Monoclinic GaAl4BP6 from first principles

The starting structure is that of AlP (P6_3mc), with 1/6 of the Al replaced by Ga and 1/6 of the Al replaced by B in one ordered arrangement.

VASP relaxed the cell in r2SCAN, with PBE PAW potentials (B, Al, P, Ga_d), a 520 eV cutoff, Gaussian smearing of 0.02 eV. That geometry also served for G0W0@PBEsol (VASP).

Computing times, on virtual CPUs of a shared Intel Xeon server
Method | k-points | One run
r2SCAN (VASP) | 7×5×7 | not given
MS2 (GPAW) | 7×5×7 | 7.9 min on 4 CPUs
MS0 (VASP) | 7×5×7 | not given
r2SCAN50 (VASP) | 4×3×4 | not given
HSE06 (VASP) | 4×3×4 | not given
G0W0@PBEsol (VASP) | 4×3×4 | not given
evGW0@r2SCAN (VASP) | 3×2×3 | not given
One run is the wall time to compute the 12-atom cell from scratch, at fixed geometry with those k-points, plus any analysis of its bands, orbitals and charges, which differs between methods. Semilocal runs correct the energies, forces and stresses of HSE06 (VASP) for a coarse k-mesh, and a single run's time leaves them out.

The G0W0@PBEsol gap is rough, as its basis and k-mesh aren't fully converged. The formation energy's elemental references include orthorhombic P.

data_GaAl4BP6
_symmetry_space_group_name_H-M 'Cm'
_symmetry_Int_Tables_number 8
_cell_length_a 19.6
_cell_length_b 3.737
_cell_length_c 6.187
_cell_angle_alpha 90
_cell_angle_beta 90.1
_cell_angle_gamma 90
loop_
_atom_site_label
_atom_site_fract_x
_atom_site_fract_y
_atom_site_fract_z
B1 0.1134 0 0.5003
Al1 0.8897 0 0.9953
Al2 0.449 0 0.4997
Al3 0.2177 0 0.9996
Al4 0.5605 0 0.0056
P1 0.8867 0 0.618
P2 0.4473 0 0.1202
P3 0.2085 0 0.6156
P4 0.7775 0 0.1162
P5 0.5674 0 0.6135
P6 0.1113 0 0.1716
Ga1 0.7712 0 0.4943

Property | r2SCAN | G0W0@PBEsol
Band gap (eV) | 1.34 | 1.80
Formation energy (eV/atom) | −0.540 | n/a
Volume per atom (Å³) | 18.88 | n/a
Harmonic-mean electron mass (m_e) | 0.363 | n/a

In r2SCAN the valence edge is mainly P p. The self-consistent evGW0@r2SCAN in the program VASP gives a band gap of 2.07 eV. r2SCAN50 typically makes a semiconductor's gap 2.2 eV too wide. The hybrid r2SCAN50 in the program VASP disagrees on the band gap, giving 4.07 eV.

At 0 K, the machine-learned potential MACE-MPA-0 finds no imaginary vibration in a supercell of 48 atoms.